Ag2MgS2 (P21/c)

This crystal was built from Ag2HgS2 (P21/c) by replacing Hg by Mg.

Method
We optimised the atoms and lattice with plane-wave PBEsol in VASP, keeping the symmetry. We then ran the hybrid HSE06 (VASP) on the result. For comparison we relaxed it with the machine-learned potential PET-OMAD-S.

Computing times, on virtual CPUs of a shared Intel Xeon server
Method | k-points | One run
PBEsol (VASP) | 8×4×5 | 3 min on 2 CPUs
HSE06 (VASP) | 5×2×3 | 8.5 min on 16 CPUs
PET-OMAD-S | n/a | under 1 s on 1 CPU
One run is the wall time to compute the 10-atom cell from scratch, at fixed geometry with those k-points, plus any analysis of its bands, orbitals and charges, which differs between methods.

The cell's proportions changed by 42% as it relaxed. A machine-learned potential finds that this structure, once disturbed, distorts and gains at least 62 meV per atom. The formation energy's elemental references include the S8 molecule.

Structure
data_Ag2MgS2
_symmetry_space_group_name_H-M 'P21/c'
_symmetry_Int_Tables_number 14
_cell_length_a 3.691
_cell_length_b 7.776
_cell_length_c 7.601
_cell_angle_alpha 90
_cell_angle_beta 118.6
_cell_angle_gamma 90
loop_
_atom_site_label
_atom_site_fract_x
_atom_site_fract_y
_atom_site_fract_z
S1 0.6826 0.1285 0.2162
Ag1 0.8608 0.3797 0.0857
Mg1 0 0 0

Mg has 4 S at 2.47 to 2.63 Å.

Properties
Band gap (eV): PBEsol gives 0.03, HSE06 gives 1.04
Formation energy (eV/atom): PBEsol gives −0.498, PET-OMAD-S gives −0.501
Volume per atom (Å³): PBEsol gives 19.15, PET-OMAD-S gives 19.15
Bulk modulus (GPa): PBEsol gives 68, PET-OMAD-S gives 65
Shear modulus (GPa): PBEsol gives 12, PET-OMAD-S gives 12
Debye temperature from elasticity (K): PBEsol gives 194, PET-OMAD-S gives 194

The PBEsol gap is so narrow that the bands may be crossed or inverted. Local-orbital vdW-DF in the program SIESTA disagrees on the volume per atom, giving 21.85 Å³.

Stability
At 0 K, PET-OMAD-S finds it unstable, with imaginary vibration at the zone centre (down to 31i cm⁻¹).